Relaxed structures: Y2O2Te

Hydrostatic pressure was applied to Y2O2Te. The atoms and the lattice relaxed at each pressure.

Y2O2Te (I4/mmm), relaxed in LDA (GPAW):
{"group": "I4/mmm", "cell": {"a": 3.844, "c": 12.147}, "sites": [["O", "4d", 0, 0.5, 0.25], ["Te", "2a", 0, 0, 0], ["Y", "4e", 0, 0, 0.338]]}

Y2O2Te (I4/mmm), at 2.5 GPa, relaxed in PBEsol (VASP):
{"group": "I4/mmm", "cell": {"a": 3.861, "c": 12.142}, "sites": [["O", "4d", 0, 0.5, 0.25], ["Te", "2a", 0, 0, 0], ["Y", "4e", 0, 0, 0.3389]]}

Y2O2Te (I4/mmm), at 2.5 GPa, relaxed in LDA (GPAW):
{"group": "I4/mmm", "cell": {"a": 3.818, "c": 12.001}, "sites": [["O", "4d", 0, 0.5, 0.25], ["Te", "2a", 0, 0, 0], ["Y", "4e", 0, 0, 0.3392]]}

Y2O2Te (I4/mmm), at 2.5 GPa, relaxed in r2SCAN (VASP):
{"group": "I4/mmm", "cell": {"a": 3.896, "c": 12.3}, "sites": [["O", "4d", 0, 0.5, 0.25], ["Te", "2a", 0, 0, 0], ["Y", "4e", 0, 0, 0.3381]]}

Y2O2Te (I4/mmm), at 2.5 GPa, relaxed in HSE06 (VASP):
{"group": "I4/mmm", "cell": {"a": 3.882, "c": 12.283}, "sites": [["O", "4d", 0, 0.5, 0.25], ["Te", "2a", 0, 0, 0], ["Y", "4e", 0, 0, 0.3376]]}

Y2O2Te (I4/mmm), at 5 GPa, relaxed in PBEsol (VASP):
{"group": "I4/mmm", "cell": {"a": 3.836, "c": 12.001}, "sites": [["O", "4d", 0, 0.5, 0.25], ["Te", "2a", 0, 0, 0], ["Y", "4e", 0, 0, 0.3401]]}

Y2O2Te (I4/mmm), at 5 GPa, relaxed in LDA (GPAW):
{"group": "I4/mmm", "cell": {"a": 3.794, "c": 11.872}, "sites": [["O", "4d", 0, 0.5, 0.25], ["Te", "2a", 0, 0, 0], ["Y", "4e", 0, 0, 0.3403]]}

Y2O2Te (I4/mmm), at 5 GPa, relaxed in r2SCAN (VASP):
{"group": "I4/mmm", "cell": {"a": 3.87, "c": 12.159}, "sites": [["O", "4d", 0, 0.5, 0.25], ["Te", "2a", 0, 0, 0], ["Y", "4e", 0, 0, 0.3392]]}

Y2O2Te (I4/mmm), at 5 GPa, relaxed in HSE06 (VASP):
{"group": "I4/mmm", "cell": {"a": 3.856, "c": 12.14}, "sites": [["O", "4d", 0, 0.5, 0.25], ["Te", "2a", 0, 0, 0], ["Y", "4e", 0, 0, 0.3388]]}

Y2O2Te (I4/mmm), at 10 GPa, relaxed in PBEsol (VASP):
{"group": "I4/mmm", "cell": {"a": 3.792, "c": 11.756}, "sites": [["O", "4d", 0, 0.5, 0.25], ["Te", "2a", 0, 0, 0], ["Y", "4e", 0, 0, 0.3421]]}

Y2O2Te (I4/mmm), at 10 GPa, relaxed in LDA (GPAW):
{"group": "I4/mmm", "cell": {"a": 3.754, "c": 11.64}, "sites": [["O", "4d", 0, 0.5, 0.25], ["Te", "2a", 0, 0, 0], ["Y", "4e", 0, 0, 0.3422]]}

Y2O2Te (I4/mmm), at 10 GPa, relaxed in r2SCAN (VASP):
{"group": "I4/mmm", "cell": {"a": 3.825, "c": 11.914}, "sites": [["O", "4d", 0, 0.5, 0.25], ["Te", "2a", 0, 0, 0], ["Y", "4e", 0, 0, 0.3412]]}

Y2O2Te (I4/mmm), at 10 GPa, relaxed in HSE06 (VASP):
{"group": "I4/mmm", "cell": {"a": 3.812, "c": 11.89}, "sites": [["O", "4d", 0, 0.5, 0.25], ["Te", "2a", 0, 0, 0], ["Y", "4e", 0, 0, 0.3407]]}
